Relaxed structures: Sr3Ir2Ga4

Films of Sr3Ir2Ga4 with (010) faces were cut to different thicknesses. Each has the bulk's composition, and bare surfaces. Indices refer to the conventional cell of the ordered crystal (C2/m). The in-plane lattice was held at the bulk's, and all atoms relaxed.

Sr3Ir2Ga4 (C2/m), relaxed in r2SCAN:
{"group": "C2/m", "cell": {"a": 11.553, "b": 4.431, "c": 8.7, "beta": 106.69}, "sites": [["Ga", "4i", 0.1286, 0, 0.4119], ["Ga", "4i", 0.2271, 0.5, 0.0753], ["Ir", "4i", 0.1889, 0.5, 0.3401], ["Sr", "2a", 0, 0, 0], ["Sr", "4i", 0.1103, 0.5, 0.6889]]}

The (010) surface of Sr3Ir2Ga4 (C2/m), 4.5 Å film, relaxed in PBEsol:
18
Lattice="8.4497 -0.0171 0 -2.5267 10.8872 0 0 0 15.237" pbc="T T F"
Sr 5.621 1.204 6.235
Ga 3.248 4.195 6.239
Ga 2.675 6.675 6.239
Sr 0.302 9.666 6.235
Ga 0.279 2.43 6.642
Sr -1.263 5.444 6.557
Ga 5.644 8.44 6.642
Ir 2.543 1.987 7.131
Ir 3.38 8.883 7.131
Ir 4.643 3.44 8.106
Ir 1.28 7.43 8.106
Ga 6.907 2.996 8.595
Ga -0.984 7.874 8.595
Sr 0 0 8.679
Ga 3.938 1.231 8.998
Sr 1.565 4.223 9.002
Sr 4.358 6.647 9.002
Ga 1.985 9.639 8.998

The (010) surface of Sr3Ir2Ga4 (C2/m), 4.5 Å film, relaxed in r2SCAN:
18
Lattice="8.696 -0.2875 0 -2.9481 11.1696 0 0 0 15.237" pbc="T T F"
Sr 5.756 1.113 6.21
Sr -0.009 9.769 6.21
Ga 3.293 4.218 6.361
Ga 2.455 6.664 6.361
Ga 0.24 2.511 6.621
Ga 5.508 8.372 6.621
Sr -1.474 5.585 6.65
Ir 2.492 1.992 7.125
Ir 3.256 8.891 7.125
Ir 4.73 3.306 8.112
Ir 1.018 7.576 8.112
Sr 0 0 8.587
Ga 6.982 2.787 8.615
Ga -1.234 8.095 8.615
Ga 3.929 1.079 8.876
Ga 1.819 9.803 8.876
Sr 1.466 4.184 9.027
Sr 4.282 6.698 9.027

The (010) surface of Sr3Ir2Ga4 (C2/m), 6.7 Å film, relaxed in PBEsol:
27
Lattice="8.4497 -0.0171 0 -2.5267 10.8872 0 0 0 17.474" pbc="T T F"
Sr 5.596 1.259 6.347
Sr 0.327 9.611 6.347
Ga 0.291 2.408 6.532
Sr -1.263 5.444 6.524
Ga 5.632 8.462 6.532
Ga 3.834 4.249 6.561
Ga 2.09 6.621 6.561
Ir 2.64 2.132 6.812
Ir 3.283 8.738 6.812
Sr 0 0 8.737
Ga 3.424 0.953 8.737
Ga 7.066 2.923 8.737
Ir 4.646 3.253 8.737
Sr 1.575 4.277 8.737
Sr 4.348 6.593 8.737
Ir 1.277 7.617 8.737
Ga -1.143 7.948 8.737
Ga 2.499 9.917 8.737
Ir 2.64 2.132 10.662
Ir 3.283 8.738 10.662
Ga 0.291 2.408 10.942
Ga 3.834 4.249 10.913
Ga 2.09 6.621 10.913
Ga 5.632 8.462 10.942
Sr -1.263 5.444 10.95
Sr 5.596 1.259 11.127
Sr 0.327 9.611 11.127

The (010) surface of Sr3Ir2Ga4 (C2/m), 6.7 Å film, relaxed in r2SCAN:
27
Lattice="8.696 -0.2875 0 -2.9481 11.1696 0 0 0 17.474" pbc="T T F"
Sr 5.93 0.93 6.214
Ga 0.54 2.075 6.199
Ga 5.208 8.808 6.199
Sr -0.182 9.952 6.214
Ga 4.243 3.887 6.518
Ga 1.505 6.995 6.518
Ir 2.864 1.925 6.683
Ir 2.884 8.957 6.683
Sr -1.474 5.585 6.762
Sr 0 0 8.737
Ga 3.729 1.027 8.737
Ga 7.42 2.605 8.737
Ir 5.131 3.286 8.737
Sr 1.778 3.888 8.737
Sr 3.97 6.995 8.737
Ir 0.617 7.596 8.737
Ga -1.672 8.277 8.737
Ga 2.019 9.855 8.737
Sr -1.474 5.585 10.712
Ir 2.864 1.925 10.791
Ir 2.884 8.957 10.791
Ga 4.243 3.887 10.956
Ga 1.505 6.995 10.956
Sr 5.93 0.93 11.26
Ga 0.54 2.075 11.275
Ga 5.208 8.808 11.275
Sr -0.182 9.952 11.26

The (010) surface of Sr3Ir2Ga4 (C2/m), 8.9 Å film, relaxed in PBEsol:
36
Lattice="8.4497 -0.0171 0 -2.5267 10.8872 0 0 0 19.7109" pbc="T T F"
Ga 3.737 4.321 6.326
Ga 2.186 6.549 6.326
Sr 5.695 1.037 6.444
Sr 0.228 9.834 6.444
Ga 0.398 2.118 6.533
Sr -1.263 5.444 6.516
Ga 5.525 8.752 6.533
Ir 2.756 2.133 6.824
Ir 3.167 8.737 6.824
Ir 4.756 3.41 8.405
Ir 1.167 7.46 8.405
Ga 7.128 2.899 8.622
Ga -1.205 7.971 8.622
Sr 1.596 4.172 8.698
Sr 4.327 6.698 8.698
Sr 0 0 9.038
Ga 3.242 1.334 9.04
Ga 2.681 9.536 9.04
Ga 3.945 4.092 10.671
Sr -1.263 5.444 10.673
Ga 1.978 6.778 10.671
Sr 5.59 1.254 11.013
Sr 0.333 9.616 11.013
Ga 0.059 2.528 11.089
Ga 5.864 8.343 11.089
Ir 2.431 2.017 11.306
Ir 3.492 8.854 11.306
Ir 4.43 3.294 12.887
Ir 1.493 7.577 12.887
Sr 0 0 13.195
Ga 6.788 3.309 13.178
Ga -0.865 7.562 13.178
Sr 1.491 4.39 13.267
Sr 4.432 6.48 13.267
Ga 3.449 1.105 13.385
Ga 2.474 9.765 13.385
